Relaxed structures: HgZn4S5

Biaxial strain was applied to HgZn4S5 in the (001) plane. Positive strain is tensile. The atoms and the rest of the lattice relaxed, so that the only stress is the imposed one.

HgZn4S5 (I-4), relaxed in r2SCAN+SOC:
{"group": "I-4", "cell": {"a": 8.664, "c": 5.496}, "sites": [["Hg", "2a", 0, 0, 0], ["S", "2d", 0, 0.5, 0.75], ["S", "8g", 0.1079, 0.788, 0.2702], ["Zn", "8g", 0.0991, 0.3044, 0.4998]]}

HgZn4S5 (I-4), -0.8% biaxial strain in the (001) plane, relaxed in r2SCAN:
{"group": "I-4", "cell": {"a": 8.601, "c": 5.555}, "sites": [["Hg", "2a", 0, 0, 0], ["S", "2d", 0, 0.5, 0.75], ["S", "8g", 0.1083, 0.7874, 0.271], ["Zn", "8g", 0.0992, 0.3047, 0.4998]]}

HgZn4S5 (I-4), -0.8% biaxial strain in the (001) plane, relaxed in PBEsol:
{"group": "I-4", "cell": {"a": 8.545, "c": 5.517}, "sites": [["Hg", "2a", 0, 0, 0], ["S", "2d", 0, 0.5, 0.75], ["S", "8g", 0.108, 0.7878, 0.2703], ["Zn", "8g", 0.0993, 0.3046, 0.4999]]}

HgZn4S5 (I-4), -0.8% biaxial strain in the (001) plane, relaxed in r2SCAN+SOC:
{"group": "I-4", "cell": {"a": 8.595, "c": 5.55}, "sites": [["Hg", "2a", 0, 0, 0], ["S", "2d", 0, 0.5, 0.75], ["S", "8g", 0.108, 0.7879, 0.2702], ["Zn", "8g", 0.0992, 0.3045, 0.4998]]}

HgZn4S5 (I-4), +0.8% biaxial strain in the (001) plane, relaxed in r2SCAN:
{"group": "I-4", "cell": {"a": 8.74, "c": 5.446}, "sites": [["Hg", "2a", 0, 0, 0], ["S", "2d", 0, 0.5, 0.75], ["S", "8g", 0.1081, 0.7876, 0.2711], ["Zn", "8g", 0.099, 0.3044, 0.4997]]}

HgZn4S5 (I-4), +0.8% biaxial strain in the (001) plane, relaxed in PBEsol:
{"group": "I-4", "cell": {"a": 8.683, "c": 5.407}, "sites": [["Hg", "2a", 0, 0, 0], ["S", "2d", 0, 0.5, 0.75], ["S", "8g", 0.1079, 0.788, 0.2704], ["Zn", "8g", 0.099, 0.3043, 0.4999]]}

HgZn4S5 (I-4), +0.8% biaxial strain in the (001) plane, relaxed in r2SCAN+SOC:
{"group": "I-4", "cell": {"a": 8.734, "c": 5.441}, "sites": [["Hg", "2a", 0, 0, 0], ["S", "2d", 0, 0.5, 0.75], ["S", "8g", 0.1078, 0.7881, 0.2702], ["Zn", "8g", 0.099, 0.3042, 0.4998]]}

HgZn4S5 (I-4), +1.6% biaxial strain in the (001) plane, relaxed in r2SCAN:
{"group": "I-4", "cell": {"a": 8.809, "c": 5.389}, "sites": [["Hg", "2a", 0, 0, 0], ["S", "2d", 0, 0.5, 0.75], ["S", "8g", 0.108, 0.7877, 0.2712], ["Zn", "8g", 0.0989, 0.3043, 0.4997]]}

HgZn4S5 (I-4), +1.6% biaxial strain in the (001) plane, relaxed in PBEsol:
{"group": "I-4", "cell": {"a": 8.752, "c": 5.351}, "sites": [["Hg", "2a", 0, 0, 0], ["S", "2d", 0, 0.5, 0.75], ["S", "8g", 0.1078, 0.7881, 0.2704], ["Zn", "8g", 0.0989, 0.3042, 0.4998]]}

HgZn4S5 (I-4), +1.6% biaxial strain in the (001) plane, relaxed in r2SCAN+SOC:
{"group": "I-4", "cell": {"a": 8.803, "c": 5.385}, "sites": [["Hg", "2a", 0, 0, 0], ["S", "2d", 0, 0.5, 0.75], ["S", "8g", 0.1077, 0.7882, 0.2703], ["Zn", "8g", 0.0989, 0.3041, 0.4997]]}

HgZn4S5 (I-4), +1.6% biaxial strain in the (001) plane, other dimensions held, relaxed in r2SCAN:
{"group": "I-4", "cell": {"a": 8.809, "c": 5.501}, "sites": [["Hg", "2a", 0, 0, 0], ["S", "2d", 0, 0.5, 0.75], ["S", "8g", 0.1081, 0.7877, 0.2707], ["Zn", "8g", 0.0988, 0.3042, 0.4995]]}

HgZn4S5 (I-4), +1.6% biaxial strain in the (001) plane, other dimensions held, relaxed in PBEsol:
{"group": "I-4", "cell": {"a": 8.752, "c": 5.463}, "sites": [["Hg", "2a", 0, 0, 0], ["S", "2d", 0, 0.5, 0.75], ["S", "8g", 0.1078, 0.7881, 0.2699], ["Zn", "8g", 0.0989, 0.3041, 0.4996]]}

HgZn4S5 (I-4), +1.6% biaxial strain in the (001) plane, other dimensions held, relaxed in r2SCAN+SOC:
{"group": "I-4", "cell": {"a": 8.803, "c": 5.496}, "sites": [["Hg", "2a", 0, 0, 0], ["S", "2d", 0, 0.5, 0.75], ["S", "8g", 0.1078, 0.7882, 0.2698], ["Zn", "8g", 0.0989, 0.3041, 0.4996]]}
